Relaxed structures: Fe13Ge3

In Fe13Ge3, one Ge atom in 6 was replaced by Mo, Ru or Pd. All runs used one cell of 32 atoms, in which the atoms and the lattice relaxed.

Mo substituting for Ge in Fe13Ge3 (Pm-3m), 1 in 6, spin-polarized, relaxed in r2SCAN (doubtful):
{"group": "I4/mmm", "cell": {"a": 8.222, "c": 11.403}, "sites": [["Fe", "4c", 0, 0.5, 0], ["Fe", "4d", 0, 0.5, 0.25], ["Fe", "4e", 0, 0, 0.2473], ["Fe", "8h", 0.2493, 0.2493, 0], ["Fe", "16n", 0, 0.253, 0.3758], ["Fe", "16n", 0, 0.2538, 0.1224], ["Ge", "2a", 0, 0, 0], ["Ge", "8f", 0.25, 0.25, 0.25], ["Mo", "2b", 0, 0, 0.5]]}

Mo substituting for Ge in Fe13Ge3 (Pm-3m), 1 in 6, spin-polarized, relaxed in PBEsol:
{"group": "I4/mmm", "cell": {"a": 7.963, "c": 11.315}, "sites": [["Fe", "4c", 0, 0.5, 0], ["Fe", "4d", 0, 0.5, 0.25], ["Fe", "4e", 0, 0, 0.2518], ["Fe", "8h", 0.2486, 0.2486, 0.5], ["Fe", "16n", 0, 0.2522, 0.1242], ["Fe", "16n", 0, 0.2525, 0.376], ["Ge", "2b", 0, 0, 0.5], ["Ge", "8f", 0.25, 0.25, 0.25], ["Mo", "2a", 0, 0, 0]]}

Ru substituting for Ge in Fe13Ge3 (Pm-3m), 1 in 6, spin-polarized, relaxed in r2SCAN:
{"group": "I4/mmm", "cell": {"a": 8.248, "c": 11.381}, "sites": [["Fe", "4c", 0, 0.5, 0], ["Fe", "4d", 0, 0.5, 0.25], ["Fe", "4e", 0, 0, 0.2476], ["Fe", "8h", 0.2483, 0.2483, 0], ["Fe", "16n", 0, 0.2529, 0.377], ["Fe", "16n", 0, 0.2539, 0.1229], ["Ge", "2a", 0, 0, 0], ["Ge", "8f", 0.25, 0.25, 0.25], ["Ru", "2b", 0, 0, 0.5]]}

Ru substituting for Ge in Fe13Ge3 (Pm-3m), 1 in 6, spin-polarized, relaxed in PBEsol:
{"group": "I4/mmm", "cell": {"a": 7.983, "c": 11.293}, "sites": [["Fe", "4c", 0, 0.5, 0], ["Fe", "4d", 0, 0.5, 0.25], ["Fe", "4e", 0, 0, 0.2505], ["Fe", "8h", 0.2498, 0.2498, 0.5], ["Fe", "16n", 0, 0.2529, 0.3762], ["Fe", "16n", 0, 0.253, 0.124], ["Ge", "2b", 0, 0, 0.5], ["Ge", "8f", 0.25, 0.25, 0.25], ["Ru", "2a", 0, 0, 0]]}

Pd substituting for Ge in Fe13Ge3 (Pm-3m), 1 in 6, spin-polarized, relaxed in r2SCAN:
{"group": "I4/mmm", "cell": {"a": 8.12, "c": 11.796}, "sites": [["Fe", "4c", 0, 0.5, 0], ["Fe", "4d", 0, 0.5, 0.25], ["Fe", "4e", 0, 0, 0.2503], ["Fe", "8h", 0.2475, 0.2475, 0.5], ["Fe", "16n", 0, 0.2542, 0.3769], ["Fe", "16n", 0, 0.2575, 0.1231], ["Ge", "2b", 0, 0, 0.5], ["Ge", "8f", 0.25, 0.25, 0.25], ["Pd", "2a", 0, 0, 0]]}

Pd substituting for Ge in Fe13Ge3 (Pm-3m), 1 in 6, spin-polarized, relaxed in PBEsol:
{"group": "I4/mmm", "cell": {"a": 8.016, "c": 11.256}, "sites": [["Fe", "4c", 0, 0.5, 0], ["Fe", "4d", 0, 0.5, 0.25], ["Fe", "4e", 0, 0, 0.2507], ["Fe", "8h", 0.2484, 0.2484, 0.5], ["Fe", "16n", 0, 0.2528, 0.1234], ["Fe", "16n", 0, 0.2577, 0.3741], ["Ge", "2a", 0, 0, 0], ["Ge", "8f", 0.25, 0.25, 0.25], ["Pd", "2b", 0, 0, 0.5]]}
